Relaxed structures: As2Se3

In a sheet of As2Se3, one Se atom in 27 (3-fold site) was replaced by S or Br. All runs used one cell of 45 atoms, in which the atoms and the in-plane lattice relaxed.

A sheet of As2Se3, relaxed in r2SCAN:
45
Lattice="11.3218 0 0 -5.6609 9.805 0 0 0 19.5669" pbc="T T F"
Se 1.887 1.089 6.57
Se 5.661 1.089 6.57
Se 9.435 1.089 6.57
Se 0 4.358 6.57
Se 3.774 4.358 6.57
Se 7.548 4.358 6.57
Se -1.887 7.626 6.57
Se 1.887 7.626 6.57
Se 5.661 7.626 6.57
As 0 2.179 8.025
As 3.774 2.179 8.025
As 7.548 2.179 8.025
As -1.887 5.447 8.025
As 1.887 5.447 8.025
As 5.661 5.447 8.025
As -3.774 8.716 8.025
As 0 8.716 8.025
As 3.774 8.716 8.025
Se 0 0 9.783
Se 3.774 0 9.783
Se 7.548 0 9.783
Se -1.887 3.268 9.783
Se 1.887 3.268 9.783
Se 5.661 3.268 9.783
Se -3.774 6.537 9.783
Se 0 6.537 9.783
Se 3.774 6.537 9.783
As 1.887 1.089 11.541
As 5.661 1.089 11.541
As 9.435 1.089 11.541
As 0 4.358 11.541
As 3.774 4.358 11.541
As 7.548 4.358 11.541
As -1.887 7.626 11.541
As 1.887 7.626 11.541
As 5.661 7.626 11.541
Se 0 2.179 12.997
Se 3.774 2.179 12.997
Se 7.548 2.179 12.997
Se -1.887 5.447 12.997
Se 1.887 5.447 12.997
Se 5.661 5.447 12.997
Se -3.774 8.716 12.997
Se 0 8.716 12.997
Se 3.774 8.716 12.997

A sheet of As2Se3, relaxed in PBEsol:
45
Lattice="11.2097 0 0 -5.6048 9.7079 0 0 0 19.5669" pbc="T T F"
Se 1.868 1.079 6.585
Se 5.605 1.079 6.585
Se 9.341 1.079 6.585
Se 0 4.315 6.585
Se 3.737 4.315 6.585
Se 7.473 4.315 6.585
Se -1.868 7.551 6.585
Se 1.868 7.551 6.585
Se 5.605 7.551 6.585
As 0 2.157 8.048
As 3.737 2.157 8.048
As 7.473 2.157 8.048
As -1.868 5.393 8.048
As 1.868 5.393 8.048
As 5.605 5.393 8.048
As -3.737 8.629 8.048
As 0 8.629 8.048
As 3.737 8.629 8.048
Se 0 0 9.783
Se 3.737 0 9.783
Se 7.473 0 9.783
Se -1.868 3.236 9.783
Se 1.868 3.236 9.783
Se 5.605 3.236 9.783
Se -3.737 6.472 9.783
Se 0 6.472 9.783
Se 3.737 6.472 9.783
As 1.868 1.079 11.519
As 5.605 1.079 11.519
As 9.341 1.079 11.519
As 0 4.315 11.519
As 3.737 4.315 11.519
As 7.473 4.315 11.519
As -1.868 7.551 11.519
As 1.868 7.551 11.519
As 5.605 7.551 11.519
Se 0 2.157 12.982
Se 3.737 2.157 12.982
Se 7.473 2.157 12.982
Se -1.868 5.393 12.982
Se 1.868 5.393 12.982
Se 5.605 5.393 12.982
Se -3.737 8.629 12.982
Se 0 8.629 12.982
Se 3.737 8.629 12.982

A sheet of As2Se3, relaxed in r2SCAN+D3(BJ)-ATM:
45
Lattice="11.2676 0 0 -5.6338 9.758 0 0 0 19.5669" pbc="T T F"
Se 1.878 1.084 6.573
Se 5.634 1.084 6.573
Se 9.39 1.084 6.573
Se 0 4.337 6.573
Se 3.756 4.337 6.573
Se 7.512 4.337 6.573
Se -1.878 7.59 6.573
Se 1.878 7.59 6.573
Se 5.634 7.59 6.573
As 0 2.168 8.032
As 3.756 2.168 8.032
As 7.512 2.168 8.032
As -1.878 5.421 8.032
As 1.878 5.421 8.032
As 5.634 5.421 8.032
As -3.756 8.674 8.032
As 0 8.674 8.032
As 3.756 8.674 8.032
Se 0 0 9.783
Se 3.756 0 9.783
Se 7.512 0 9.783
Se -1.878 3.253 9.783
Se 1.878 3.253 9.783
Se 5.634 3.253 9.783
Se -3.756 6.505 9.783
Se 0 6.505 9.783
Se 3.756 6.505 9.783
As 1.878 1.084 11.535
As 5.634 1.084 11.535
As 9.39 1.084 11.535
As 0 4.337 11.535
As 3.756 4.337 11.535
As 7.512 4.337 11.535
As -1.878 7.59 11.535
As 1.878 7.59 11.535
As 5.634 7.59 11.535
Se 0 2.168 12.994
Se 3.756 2.168 12.994
Se 7.512 2.168 12.994
Se -1.878 5.421 12.994
Se 1.878 5.421 12.994
Se 5.634 5.421 12.994
Se -3.756 8.674 12.994
Se 0 8.674 12.994
Se 3.756 8.674 12.994

S substituting for Se (3-fold site) in a sheet of As2Se3, 1 in 27, relaxed in r2SCAN:
45
Lattice="11.3034 0 0 -5.6517 9.789 0 0 0 19.5669" pbc="T T F"
Se 1.884 7.614 6.503
Se 5.638 1.067 6.557
Se 9.433 1.067 6.557
Se 0.025 4.349 6.557
Se 3.743 4.349 6.557
Se 7.536 4.351 6.569
Se -1.873 7.636 6.557
Se 5.641 7.636 6.557
S 1.884 1.088 6.768
As 1.884 5.42 7.945
As -0.016 8.711 7.945
As 3.784 8.711 7.945
As 7.536 2.167 8.026
As -1.877 5.442 8.026
As 5.645 5.442 8.026
As 0.048 2.147 8.077
As 3.719 2.147 8.077
As -3.768 8.757 8.077
Se 7.536 0.016 9.814
Se -1.879 3.26 9.763
Se 1.884 3.271 9.764
Se 5.647 3.26 9.763
Se -3.768 6.532 9.763
Se -0.014 6.518 9.814
Se 3.782 6.518 9.814
Se -1.877 9.785 9.764
Se 5.645 9.785 9.764
As 5.667 1.077 11.524
As 9.404 1.077 11.524
As 0.002 4.369 11.524
As 3.766 4.369 11.524
As -1.867 7.606 11.524
As 1.884 7.614 11.523
As 5.635 7.606 11.524
As 7.536 4.351 11.55
As 1.884 1.088 11.669
Se 0.009 2.17 13.028
Se 3.759 2.17 13.028
Se 7.536 2.181 12.994
Se -1.889 5.435 12.994
Se 1.884 5.441 12.986
Se 5.657 5.435 12.994
Se -3.768 8.711 13.028
Se 0.002 8.7 12.986
Se 3.765 8.7 12.986

S substituting for Se (3-fold site) in a sheet of As2Se3, 1 in 27, relaxed in PBEsol:
45
Lattice="11.1935 0 0 -5.5967 9.6938 0 0 0 19.5669" pbc="T T F"
Se 5.582 1.069 6.576
Se 9.343 1.069 6.576
Se 0.015 4.3 6.576
Se 3.716 4.3 6.576
Se 7.462 4.308 6.576
Se 1.866 7.54 6.567
Se -1.865 7.557 6.576
Se 5.597 7.557 6.576
S 1.866 1.077 6.754
As 7.462 2.15 8.039
As -1.862 5.387 8.039
As 1.866 5.382 8.026
As 5.594 5.387 8.039
As -0.003 8.619 8.026
As 3.734 8.619 8.026
As 0.032 2.136 8.058
As 3.699 2.136 8.058
As -3.731 8.653 8.058
Se 7.462 0.005 9.784
Se -1.861 3.228 9.768
Se 1.866 3.235 9.786
Se 5.592 3.228 9.768
Se -3.731 6.468 9.768
Se -0.004 6.46 9.784
Se 3.735 6.46 9.784
Se -1.862 9.692 9.786
Se 5.594 9.692 9.786
As 1.866 1.077 11.535
As 5.602 1.078 11.516
As 9.323 1.078 11.516
As -0.003 4.312 11.516
As 3.734 4.312 11.516
As 7.462 4.308 11.513
As -1.864 7.535 11.516
As 1.866 7.54 11.513
As 5.595 7.535 11.516
Se -0.003 2.156 12.987
Se 3.734 2.156 12.987
Se 7.462 2.162 12.984
Se -1.872 5.381 12.984
Se 1.866 5.386 12.981
Se 5.604 5.381 12.984
Se -3.731 8.613 12.987
Se 0 8.616 12.981
Se 3.731 8.616 12.981

S substituting for Se (3-fold site) in a sheet of As2Se3, 1 in 27, relaxed in r2SCAN+D3(BJ)-ATM:
45
Lattice="11.251 0 0 -5.6255 9.7436 0 0 0 19.5669" pbc="T T F"
Se 1.875 7.578 6.522
Se 5.611 1.066 6.561
Se 9.39 1.066 6.561
Se 0.022 4.327 6.561
Se 3.729 4.327 6.561
Se 7.501 4.33 6.568
Se -1.868 7.599 6.561
Se 5.618 7.599 6.561
S 1.875 1.083 6.765
As 7.501 2.158 8.026
As -1.869 5.417 8.026
As 1.875 5.399 7.969
As 5.619 5.417 8.026
As -0.012 8.668 7.969
As 3.762 8.668 7.969
As 0.044 2.14 8.075
As 3.706 2.14 8.075
As -3.75 8.712 8.075
Se 7.501 0.011 9.805
Se -1.873 3.246 9.766
Se 5.623 3.246 9.766
Se 1.875 3.252 9.77
Se -3.75 6.499 9.766
Se -0.009 6.49 9.805
Se 3.76 6.49 9.805
Se -1.871 9.741 9.77
Se 5.622 9.741 9.77
As 5.639 1.075 11.529
As 9.363 1.075 11.529
As 0 4.346 11.529
As 3.75 4.346 11.529
As 7.501 4.33 11.518
As -1.862 7.571 11.529
As 1.875 7.578 11.506
As 5.612 7.571 11.529
As 1.875 1.083 11.622
Se 0.004 2.163 13.018
Se 3.746 2.163 13.018
Se 7.501 2.168 12.99
Se -1.877 5.412 12.99
Se 1.875 5.414 12.986
Se 5.628 5.412 12.99
Se -3.75 8.666 13.018
Se 0.001 8.66 12.986
Se 3.749 8.66 12.986

Br substituting for Se (3-fold site) in a sheet of As2Se3, 1 in 27, relaxed in r2SCAN:
45
Lattice="11.464 0 0 -5.732 9.9281 0 0 0 19.5669" pbc="T T F"
Br 1.911 1.103 6.275
Se 5.732 1.132 6.541
Se 9.554 1.132 6.541
Se -0.024 4.398 6.541
Se 3.846 4.398 6.541
Se 7.643 4.412 6.505
Se -1.935 7.708 6.541
Se 5.757 7.708 6.541
Se 1.911 7.722 6.568
As 7.643 2.247 7.914
As -1.946 5.495 7.914
As 5.767 5.495 7.914
As -0.208 2.326 8.048
As 4.029 2.326 8.048
As 1.911 5.52 7.958
As -3.821 8.585 8.048
As 0.004 8.823 7.958
As 3.817 8.823 7.958
Se -1.901 3.304 9.584
Se 5.722 3.304 9.584
Se -3.821 6.63 9.584
Se 0.052 6.649 9.695
Se 3.77 6.649 9.695
Se 1.911 9.868 9.695
Se 0.003 0.002 9.904
Se 3.818 0.002 9.904
Se 1.911 3.306 9.904
As 1.911 7.722 10.967
As 1.911 1.103 11.302
As 5.621 1.071 11.702
As 9.665 1.071 11.702
As 0.083 4.332 11.702
As 3.738 4.332 11.702
As -1.939 7.834 11.702
As 5.76 7.834 11.702
As 7.643 4.412 12.066
Se -0.024 2.22 13.021
Se 3.845 2.22 13.021
Se -3.821 8.797 13.021
Se 1.911 5.31 13.051
Se -0.178 8.928 13.051
Se 4 8.928 13.051
Se 7.643 2.225 13.196
Se -1.927 5.506 13.196
Se 5.748 5.506 13.196

Br substituting for Se (3-fold site) in a sheet of As2Se3, 1 in 27, relaxed in PBEsol:
45
Lattice="11.3175 0 0 -5.6587 9.8012 0 0 0 19.5669" pbc="T T F"
Br 1.886 1.089 6.44
Se 5.67 1.103 6.62
Se 9.42 1.103 6.62
Se -0.018 4.359 6.62
Se 3.79 4.359 6.62
Se 7.545 4.356 6.566
Se -1.893 7.606 6.62
Se 1.886 7.623 6.622
Se 5.665 7.606 6.62
As 7.545 2.175 7.983
As -1.884 5.446 7.983
As 5.656 5.446 7.983
As -0.146 2.262 8.147
As 3.919 2.262 8.147
As 1.886 5.459 8.071
As -3.772 8.543 8.147
As 0.012 8.705 8.071
As 3.76 8.705 8.071
Se -1.869 3.257 9.718
Se 5.641 3.257 9.718
Se -3.772 6.554 9.718
Se 7.545 0.001 9.77
Se 1.886 3.278 9.819
Se -0.001 6.534 9.77
Se 3.773 6.534 9.77
Se -1.876 9.796 9.819
Se 5.649 9.796 9.819
As 1.886 7.623 11.407
As 1.886 1.089 11.524
As 5.622 1.063 11.502
As 9.468 1.063 11.502
As 0.041 4.337 11.502
As 3.731 4.337 11.502
As -1.882 7.668 11.502
As 5.654 7.668 11.502
As 7.545 4.356 11.799
Se 0.002 2.177 12.947
Se 3.77 2.177 12.947
Se 1.886 5.427 12.928
Se -3.772 8.715 12.947
Se -0.015 8.721 12.928
Se 3.788 8.721 12.928
Se 7.545 2.183 13.006
Se -1.89 5.443 13.006
Se 5.663 5.443 13.006

Br substituting for Se (3-fold site) in a sheet of As2Se3, 1 in 27, relaxed in r2SCAN+D3(BJ)-ATM:
45
Lattice="11.3925 0 0 -5.6963 9.8662 0 0 0 19.5669" pbc="T T F"
Br 1.899 1.096 6.31
Se 7.595 4.385 6.533
Se 5.705 1.115 6.577
Se 9.485 1.115 6.577
Se -0.02 4.384 6.577
Se 3.818 4.384 6.577
Se -1.91 7.657 6.577
Se 1.899 7.674 6.598
Se 5.708 7.657 6.577
As 7.595 2.209 7.936
As -1.913 5.473 7.936
As 5.71 5.473 7.936
As 1.899 5.492 8.018
As 0.009 8.765 8.018
As 3.788 8.765 8.018
As -0.185 2.299 8.097
As 3.982 2.299 8.097
As -3.798 8.556 8.097
Se -1.875 3.275 9.637
Se 5.673 3.275 9.637
Se -3.797 6.605 9.637
Se 0.034 6.597 9.745
Se 3.764 6.597 9.745
Se 1.899 9.827 9.745
Se 1.899 3.297 9.87
Se -1.891 9.862 9.87
Se 5.689 9.862 9.87
As 1.899 7.674 11.143
As 1.899 1.096 11.418
As 5.612 1.061 11.61
As 9.578 1.061 11.61
As 0.073 4.33 11.61
As 3.725 4.33 11.61
As -1.91 7.764 11.61
As 5.708 7.764 11.61
As 7.595 4.385 11.982
Se -0.004 2.195 12.979
Se 3.801 2.195 12.979
Se 1.899 5.359 12.974
Se -3.798 8.765 12.979
Se -0.106 8.831 12.974
Se 3.903 8.831 12.974
Se 7.595 2.21 13.125
Se -1.914 5.473 13.125
Se 5.711 5.473 13.125
